Tetragonal NiBi2O4 from first principles

The starting structure is that of CoSb2O4 (P42/mbc), with Co replaced by Ni, and Sb replaced by Bi.

VASP relaxed the atoms and the lattice in PBE+U, with PBE PAW potentials (O, Ni_pv, Bi), a 520 eV cutoff, Gaussian smearing of 0.05 eV, U = 6.2 eV on Ni d and 3×3×4 k-points along the computed cell's own vectors. r2SCAN was run once at that geometry, with no U, from the same starting spins. The spins are collinear and spin–orbit coupling is left out, so no moment has an orbital part. An atom's moment is the part within a sphere round it, so the atoms' moments needn't add up to the cell's. In a test, such moments on V to Ni lay typically 0.2 to 0.4 μB from measured ordered moments. In a test, a search of spin orders like the one below ended with antiparallel spins for three in four known antiferromagnets, and with parallel ones for seven in eight ferromagnets.

Computing times, on virtual CPUs of a shared Intel Xeon server
Method | k-points | Work | Runs | Total CPU time
PBE+U (VASP) | 3×3×4 | 1 cell of 28 atoms, relaxed | 6 | 2.4 h
r2SCAN (VASP) | 3×3×4 | 1 cell of 28 atoms, fixed geometry | 1 | 64 min
A total includes any relaxation, mostly from another method's geometry, and further runs for band edges, spin states, other properties or references, whose cells and meshes can differ.

A machine-learned potential finds that the relaxed structure, once disturbed, distorts and gains about 6 meV per atom or more. The PBE+U formation energy is against the pure elements, each relaxed by the same method but with no U on Ni. It includes the fitted corrections of Wang et al. (2021) that the Materials Project uses: −0.687 eV for each O and −2.541 eV for each Ni. In a test on known compounds, such values lay typically 0.05 eV per atom from measured enthalpies, and over 0.18 in one case of ten. It doesn't show whether the crystal is stable against other compounds.

The crystal is tetragonal (P42/mbc). Its 28-atom cell in extended XYZ format, in Å:
28
Lattice="8.5131 0 0 0 8.5131 0 0 0 6.377" pbc="T T T"
O 0.752 3.063 0
O 3.063 7.761 3.189
O 5.008 1.193 0
O 1.193 3.505 3.189
O 7.761 5.45 0
O 5.45 0.752 3.189
O 3.505 7.32 0
O 7.32 5.008 3.189
O 5.72 7.049 1.594
O 7.049 2.793 4.783
O 1.464 5.72 1.594
O 5.72 7.049 4.783
O 7.049 2.793 1.594
O 1.464 5.72 4.783
O 2.793 1.464 4.783
O 2.793 1.464 1.594
Ni 4.257 0 4.783
Ni 4.257 0 1.594
Ni 0 4.257 1.594
Ni 0 4.257 4.783
Bi 1.413 7.132 0
Bi 7.132 7.1 3.189
Bi 5.67 5.637 0
Bi 5.637 2.843 3.189
Bi 7.1 1.381 0
Bi 1.381 1.413 3.189
Bi 2.843 2.876 0
Bi 2.876 5.67 3.189

Spin moments in μB, in the same order of atoms:
PBE+U: −0.04 0.04 0.04 −0.04 −0.04 0.04 0.04 −0.04 0.01 −0.01 −0.01 0.01 −0.01 −0.01 0.01 0.01 1.78 1.78 −1.78 −1.78 0.00 0.00 0.00 0.00 0.00 0.00 0.00 0.00
r2SCAN: −0.08 0.08 0.08 −0.08 −0.08 0.08 0.08 −0.08 0.02 −0.02 −0.02 0.02 −0.02 −0.02 0.02 0.02 1.66 1.66 −1.66 −1.66 −0.01 0.01 0.01 −0.01 −0.01 0.01 0.01 −0.01

Net spin moment of the 28-atom cell: PBE+U gives 0.00 μB, r2SCAN gives 0.00 μB
Formation energy: PBE+U gives −1.475 eV/atom
Volume: PBE+U gives 16.51 Å³ per atom

In PBE+U the state given has antiparallel spins that cancel, and a gap at the computed k-points. Its spins started with sizes of 3 μB on Ni. The crystal was first relaxed from a start with parallel spins, and two other patterns of signs were then tried at that geometry. The lower lay 5 meV per atom of Ni below the first state, so it was relaxed in its turn and is the one given. The first had parallel spins, with a net moment of 8.00 μB for this cell. So small a difference leaves the true order open. The relaxation kept the symmetry of the atoms and their starting spins. Any distortions of under 0.02 Å were then averaged out.